Computed properties of Ga2AlBSb4 (P3m1)

This crystal was derived from Ga2AlBP4 (P3m1; itself made from BP by substitution) by replacing P by Sb.

The geometry is from r2SCAN (our DFT code, 500 eV cutoff) under symmetry constraints. Values from PBEsol (our DFT code) follow a separate relaxation.

Computing times, on virtual CPUs of a shared AMD EPYC server
Method | k-points | One run
r2SCAN (our DFT code) | 10×10×3 | 73 s on 1 CPU
PBEsol (our DFT code) | 10×10×3 | 47 s on 1 CPU
SCAN (VASP) | 10×10×3 | not given
OFR2 (VASP) | 10×10×3 | not given
HSE06 (our DFT code) | 10×10×3 | 81 s on 8 CPUs
One run is the wall time to compute the 8-atom cell from scratch, at fixed geometry with those k-points, plus any analysis of its bands, orbitals and charges, which differs between methods.

For the thermal conductivity, force constants were fitted to randomly displaced supercells, with k-meshes of their own, for the phonons' Boltzmann equation with three-phonon, four-phonon and isotope scattering. The crystal is perfect, ordered and at its 0 K volume, and conduction and scattering by electrons are left out. With r2SCAN or PBEsol, half of about 90 measured crystals came within a fifth and nine in ten within a factor of 2, not counting the softest and most anharmonic, for which no value is given. Where a gap was too narrow for Born charges, long-range dipole forces are left out, which in tests changed a value by up to about 10%. A random alloy can conduct several times less than an ordered one, and tens of times less if its masses differ widely.

{"space_group": "P3m1 (No. 156)", "abc_angstrom": [4.174, 4.174, 13.931], "angles": [90, 90, 120], "sites": [["B", "1a", 0, 0, 0.002], ["Al", "1b", 0.3333, 0.6667, 0.2407], ["Sb", "1b", 0.3333, 0.6667, 0.432], ["Sb", "1a", 0, 0, 0.1682], ["Sb", "1b", 0.3333, 0.6667, 0.9519], ["Sb", "1a", 0, 0, 0.6917], ["Ga", "1b", 0.3333, 0.6667, 0.7613], ["Ga", "1a", 0, 0, 0.5021]]}

Property | r2SCAN | PBEsol
Formation energy (eV/atom) | 0.040 | 0.140
Volume per atom (Å³) | 26.27 | 25.88
Mean lattice thermal conductivity at 300 K (W/(m K)) | 17.7 | n/a
Bulk modulus (GPa) | n/a | 59

It has no band gap in r2SCAN. It has none in HSE06 either.

At 0 K, r2SCAN finds no imaginary vibration at the zone centre. In r2SCAN it is unstable against its elements.